Relaxed structures: Cs4MgCdSn2

The Mg and Cd atoms of Cs4MgCdSn2 were arranged in different patterns on the sites that they share. All patterns used one cell of 24 atoms with 6 of these sites, and the atoms and the lattice relaxed.

Cs4MgCdSn2 (C2/m), C2/m order with 100% unlike pairs, relaxed in r2SCAN (VASP):
{"group": "C2/m", "cell": {"a": 9.021, "b": 12.121, "c": 6.91, "beta": 90.06}, "sites": [["Cd", "2c", 0, 0, 0.5], ["Cs", "8j", 0.1408, 0.3322, 0.2524], ["Mg", "2a", 0, 0, 0], ["Sn", "4i", 0.241, 0, 0.2499]]}

Cs4MgCdSn2 (C2/m), C2/m order with 100% unlike pairs, relaxed in PBEsol (VASP):
{"group": "C2/m", "cell": {"a": 8.875, "b": 11.889, "c": 6.771, "beta": 90.01}, "sites": [["Cd", "2c", 0, 0, 0.5], ["Cs", "8j", 0.1421, 0.3312, 0.2515], ["Mg", "2a", 0, 0, 0], ["Sn", "4i", 0.2475, 0, 0.2523]]}

Cs4MgCdSn2 (Cm), relaxed in PBEsol (VASP):
{"group": "Cm", "cell": {"a": 16.188, "b": 11.886, "c": 11.189, "beta": 94.5}, "sites": [["Cd", "2a", 0.1645, 0.5, 0.3362], ["Cd", "2a", 0.3333, 0, 0.6671], ["Cd", "2a", 0.3358, 0.5, 0.1638], ["Cs", "4b", 0.0352, 0.1687, 0.3215], ["Cs", "4b", 0.1332, 0.3332, 0.0165], ["Cs", "4b", 0.2027, 0.331, 0.6539], ["Cs", "4b", 0.2955, 0.1692, 0.344], ["Cs", "4b", 0.3712, 0.1689, 0.9888], ["Cs", "4b", 0.4625, 0.33, 0.6765], ["Mg", "2a", 0.0007, 0, 0.9992], ["Mg", "2a", 0.1681, 0, 0.8329], ["Mg", "2a", 0.4983, 0, 0.5018], ["Sn", "2a", 0.167, 0, 0.081], ["Sn", "2a", 0.1676, 0, 0.5842], ["Sn", "2a", 0.3315, 0.5, 0.4106], ["Sn", "2a", 0.334, 0.5, 0.9168], ["Sn", "2a", 0.4991, 0, 0.7504], ["Sn", "2a", 0.4993, 0, 0.2535]]}

Cs4MgCdSn2 (C2/m), C2/m order with 33% unlike pairs, relaxed in r2SCAN (VASP):
{"group": "C2/m", "cell": {"a": 16.549, "b": 12.114, "c": 11.374, "beta": 94.97}, "sites": [["Cd", "2d", 0, 0.5, 0.5], ["Cd", "4i", 0.17, 0.5, 0.328], ["Cs", "8j", 0.0404, 0.1696, 0.326], ["Cs", "8j", 0.1302, 0.3323, 0.0119], ["Cs", "8j", 0.1995, 0.3341, 0.6512], ["Mg", "2a", 0, 0, 0], ["Mg", "4i", 0.1648, 0, 0.8355], ["Sn", "4i", 0.0049, 0.5, 0.2567], ["Sn", "4i", 0.1638, 0, 0.0791], ["Sn", "4i", 0.1673, 0, 0.5917]]}

Cs4MgCdSn2 (C2/m), C2/m order with 33% unlike pairs, relaxed in PBEsol (VASP):
{"group": "C2/m", "cell": {"a": 16.227, "b": 11.879, "c": 11.188, "beta": 94.85}, "sites": [["Cd", "2d", 0, 0.5, 0.5], ["Cd", "4i", 0.1699, 0.5, 0.3292], ["Cs", "8j", 0.0396, 0.1703, 0.3245], ["Cs", "8j", 0.1304, 0.3313, 0.0127], ["Cs", "8j", 0.1993, 0.3328, 0.6508], ["Mg", "2a", 0, 0, 0], ["Mg", "4i", 0.166, 0, 0.8348], ["Sn", "4i", 0.0031, 0.5, 0.2536], ["Sn", "4i", 0.1656, 0, 0.5862], ["Sn", "4i", 0.1667, 0, 0.0832]]}
